Relaxed structures: TaNbAsP

A uniaxial stress strained TaNbAsP along [010]. Positive strain is tensile. Indices refer to the conventional cell of the ordered crystal (Cm). The atoms and the rest of the lattice relaxed, so that the only stress is the imposed one.

TaNbAsP (Cm), -1.5% uniaxial strain along [010], relaxed in PBEsol (VASP):
{"group": "Cm", "cell": {"a": 11.982, "b": 3.313, "c": 10.223, "beta": 106.4}, "sites": [["As", "2a", 0.0829, 0, 0.6953], ["As", "2a", 0.3304, 0, 0.2741], ["As", "2a", 0.3343, 0, 0.6115], ["Nb", "2a", 0.0018, 0.5, 0.4941], ["Nb", "2a", 0.0019, 0.5, 0.1647], ["Nb", "2a", 0.2473, 0.5, 0.0764], ["P", "2a", 0.0813, 0, 0.3573], ["P", "2a", 0.0823, 0, 0.0283], ["P", "2a", 0.3346, 0, 0.9475], ["Ta", "2a", 0.2451, 0.5, 0.415], ["Ta", "2a", 0.2547, 0.5, 0.7592], ["Ta", "2a", 0.4993, 0, 0.8417]]}

TaNbAsP (Cm), -0.75% uniaxial strain along [010], relaxed in PBEsol (VASP):
{"group": "Cm", "cell": {"a": 11.959, "b": 3.338, "c": 10.191, "beta": 106.39}, "sites": [["As", "2a", 0.083, 0, 0.6954], ["As", "2a", 0.3302, 0, 0.2741], ["As", "2a", 0.334, 0, 0.6114], ["Nb", "2a", 0.0021, 0.5, 0.1648], ["Nb", "2a", 0.0022, 0.5, 0.4943], ["Nb", "2a", 0.2472, 0.5, 0.0764], ["P", "2a", 0.0814, 0, 0.3574], ["P", "2a", 0.0823, 0, 0.0284], ["P", "2a", 0.3343, 0, 0.9474], ["Ta", "2a", 0.245, 0.5, 0.415], ["Ta", "2a", 0.2546, 0.5, 0.7591], ["Ta", "2a", 0.4996, 0, 0.8418]]}

TaNbAsP (Cm), +0.75% uniaxial strain along [010], relaxed in PBEsol (VASP):
{"group": "Cm", "cell": {"a": 11.915, "b": 3.388, "c": 10.124, "beta": 106.32}, "sites": [["As", "2a", 0.0831, 0, 0.6954], ["As", "2a", 0.3297, 0, 0.274], ["As", "2a", 0.3336, 0, 0.6112], ["Nb", "2a", 0.0025, 0.5, 0.1647], ["Nb", "2a", 0.0028, 0.5, 0.4945], ["Nb", "2a", 0.2471, 0.5, 0.0765], ["P", "2a", 0.0816, 0, 0.3573], ["P", "2a", 0.0824, 0, 0.0284], ["P", "2a", 0.3337, 0, 0.9471], ["Ta", "2a", 0.0001, 0.5, 0.842], ["Ta", "2a", 0.2449, 0.5, 0.4151], ["Ta", "2a", 0.2543, 0.5, 0.7591]]}

TaNbAsP (Cm), +1.5% uniaxial strain along [010], relaxed in PBEsol (VASP):
{"group": "Cm", "cell": {"a": 11.892, "b": 3.413, "c": 10.095, "beta": 106.3}, "sites": [["As", "2a", 0.0832, 0, 0.6954], ["As", "2a", 0.3295, 0, 0.274], ["As", "2a", 0.3333, 0, 0.6111], ["Nb", "2a", 0.0027, 0.5, 0.1648], ["Nb", "2a", 0.0032, 0.5, 0.4946], ["Nb", "2a", 0.2471, 0.5, 0.0765], ["P", "2a", 0.0817, 0, 0.3574], ["P", "2a", 0.0824, 0, 0.0284], ["P", "2a", 0.3334, 0, 0.9469], ["Ta", "2a", 0.0004, 0.5, 0.8421], ["Ta", "2a", 0.2448, 0.5, 0.4151], ["Ta", "2a", 0.2542, 0.5, 0.759]]}

TaNbAsP (Cm), +1.5% uniaxial strain along [010], other dimensions held, relaxed in PBEsol (VASP):
{"group": "Cm", "cell": {"a": 11.938, "b": 3.413, "c": 10.159, "beta": 106.38}, "sites": [["As", "2a", 0.0831, 0, 0.6956], ["As", "2a", 0.3296, 0, 0.274], ["As", "2a", 0.3334, 0, 0.6112], ["Nb", "2a", 0.0026, 0.5, 0.1647], ["Nb", "2a", 0.0031, 0.5, 0.4945], ["Nb", "2a", 0.2471, 0.5, 0.0764], ["P", "2a", 0.0817, 0, 0.3574], ["P", "2a", 0.0823, 0, 0.0283], ["P", "2a", 0.3335, 0, 0.9469], ["Ta", "2a", 0.0002, 0.5, 0.8422], ["Ta", "2a", 0.2449, 0.5, 0.415], ["Ta", "2a", 0.2543, 0.5, 0.7591]]}
